Relaxed structures: MgSnO2

In MgSnO2, every Mg atom was replaced by Zn or Cd. Each began in the structure of MgSnO2, and the atoms and the lattice relaxed within its symmetry.

MgSnO2 (I4mm), relaxed in PBE+D3(BJ) (VASP):
{"group": "I4mm", "cell": {"a": 3.847, "c": 9.207}, "sites": [["Mg", "2a", 0, 0, 0.4204], ["O", "4b", 0, 0.5, 0.4891], ["Sn", "2a", 0, 0, 0.1015]]}

CdSnO2 (I4mm), relaxed in PBE+D3(BJ) (VASP):
{"group": "I4mm", "cell": {"a": 3.892, "c": 9.707}, "sites": [["Cd", "2a", 0, 0, 0.3825], ["O", "4b", 0, 0.5, 0.0083], ["Sn", "2a", 0, 0, 0.101]]}

CdSnO2 (I4mm), held on the lattice of MgSnO2, relaxed in PBE+D3(BJ) (VASP):
{"group": "I4mm", "cell": {"a": 3.847, "c": 9.207}, "sites": [["Cd", "2a", 0, 0, 0.382], ["O", "4b", 0, 0.5, 0.0082], ["Sn", "2a", 0, 0, 0.1016]]}
